Monoclinic IrPdCo2Ge4 from first principles

IrPdCo2Ge4 was built from PtPdNi2Ge4 (Pm; itself made from NiGe by substitution) by replacing Ni by Co, then replacing Pt by Ir.

PBE: plane-wave DFT (VASP), gave the structure
PET-OMat-S: machine-learned potential, relaxed for itself

Computing times, on virtual CPUs of a shared server
Method | k-points | One run
PBE (VASP) | 7×10×6 | 2.4 min on 6 CPUs
PET-OMat-S | n/a | under 1 s on 1 CPU
One run is the wall time to compute the 8-atom cell from scratch, at fixed geometry with those k-points, plus any analysis of its bands, orbitals and charges, which differs between methods.

The density of states is a broadened average over interpolated bands, and can be 20% or more from the value at the Fermi level itself. The orbitals' densities at the program's own Fermi level add up to more than the PBE density of states. Two such values in three are over 10% too low, and some by half. The properties listed below are for a state with no moment on Co.

data_IrPdCo2Ge4
_symmetry_space_group_name_H-M 'Pm'
_symmetry_Int_Tables_number 6
_cell_length_a 5.498
_cell_length_b 3.473
_cell_length_c 6.239
_cell_angle_alpha 90
_cell_angle_beta 90.23
_cell_angle_gamma 90
loop_
_atom_site_label
_atom_site_fract_x
_atom_site_fract_y
_atom_site_fract_z
Co1 0.4956 0.5 0.291
Co2 0.002 0 0.803
Ge1 0.6865 0 0.0819
Ge2 0.2956 0.5 0.9243
Ge3 0.1949 0 0.422
Ge4 0.8254 0.5 0.5791
Pd1 0.5085 0 0.6969
Ir1 0.9915 0.5 0.2018

Formation energy (eV/atom): PBE gives −0.272, PET-OMat-S gives −0.273
Volume per atom (Å³): PBE gives 14.89, PET-OMat-S gives 14.92
Bulk modulus (GPa): PET-OMat-S gives 144
Density of states at E_F (states/eV per atom): PBE gives 0.45

It has no band gap in PBE.

At 0 K, PET-OMat-S finds it unstable, with imaginary vibration in a supercell of 64 atoms (down to 40i cm⁻¹).